Crystal record: H2AlI5 (P1)

This crystal was derived from H2GaBr5 (P1) by replacing Ga by Al, then replacing Br by I.

The geometry is from HSE06+D3 (VASP, 520 eV cutoff). Values from r2SCAN+D3(BJ) (our DFT code) and the machine-learned potential PET-OMat-S+D3(BJ) follow a separate relaxation.

Computing times, on virtual CPUs of a shared AMD EPYC server
Method | k-points | One run
HSE06+D3 (VASP) | 3×2×2 | not given
r2SCAN+D3(BJ) (our DFT code) | 5×4×4 | 2 min on 1 CPU
r2SCAN+D4 (VASP) | 5×4×4 | not given
HSEsol (VASP) | 3×2×2 | not given
HSE06+BSE (VASP) | 5×4×4 | not given
PET-OMat-S+D3(BJ) | n/a | under 1 s on 1 CPU
One run is the wall time to compute the 8-atom cell from scratch, at fixed geometry with those k-points, plus any analysis of its bands, orbitals and charges, which differs between methods. Semilocal runs correct the energies, forces and stresses of HSE06+D3 (VASP) for a coarse k-mesh, and a single run's time leaves them out. The time of a method with +BSE in its name includes its semilocal bands and screening, but not the run whose gap it borrows.

Spin-orbit coupling is left out of the properties listed below, though the crystal holds I. The formation energy's elemental references include the I2 molecule. HSE06+D3 (VASP): In tests on layered crystals, this functional mostly had a layer's own lattice within 1%, but put the layers 2 to 3% too far apart. The HSE06+D3 k-mesh is coarse, which can put its gap about 0.1 eV off.

The crystal is triclinic (P1). Its primitive cell in JSON:
{"lattice_angstrom": [[6.1258, 0.175, 0.0279], [3.2327, 7.2737, -0.2459], [2.8085, 0.3904, 7.0894]], "species": ["H", "H", "Al", "I", "I", "I", "I", "I"], "fractional": [[0.0491, 0.3841, 0.6194], [0.3971, 0.0624, 0.2118], [0.013, 0.9993, 0.9937], [0.0533, 0.2527, 0.1276], [0.2086, 0.5067, 0.4948], [0.4052, 0.7047, 0.9317], [0.6503, 0.9137, 0.2829], [0.8297, 0.1209, 0.7336]]}

Method | Band gap (eV) | Formation energy (eV/atom) | Volume per atom (Å³) | Bulk modulus (GPa)
HSE06+D3 | 4.58 | n/a | 38.98 | n/a
r2SCAN+D3(BJ) | 3.73 | −0.593 | 35.06 | n/a
PET-OMat-S+D3(BJ) | n/a | −0.583 | 33.68 | 8

In HSE06+D3 the gap is indirect. LDA in the program GPAW disagrees on the volume per atom, giving 30.59 Å³. Local-orbital LDA in the program SIESTA disagrees on the volume per atom, giving 30.85 Å³. Excitons were added by the Bethe-Salpeter equation (HSE06+BSE, in VASP), on PBEsol bands moved rigidly to the gap of HSE06+D3. In tests, such excitons' binding energies lay up to 35% above those of published calculations. The ions are held still. In a polar crystal their screening weakens the real binding, at times severalfold if it is well under 1 eV. The equation's k-mesh and limited bands can put its refractive index 5% off, or 10% near the absorption edge. HSE06's gap is often 1 to 3 eV too narrow in a wide-gap crystal, and about 1 eV in a thin film, which puts the excitons too low by as much, and an index up to 15% too high. In HSE06+BSE, the lowest direct exciton's binding energy is 1.30 eV, the lowest bright exciton's energy is 3.60 eV and the mean refractive index at 589 nm is 2.11. The binding energy counts from the smallest direct gap, and that exciton is dark or weak.

At 0 K, HSE06+D3 finds no imaginary vibration at the zone centre.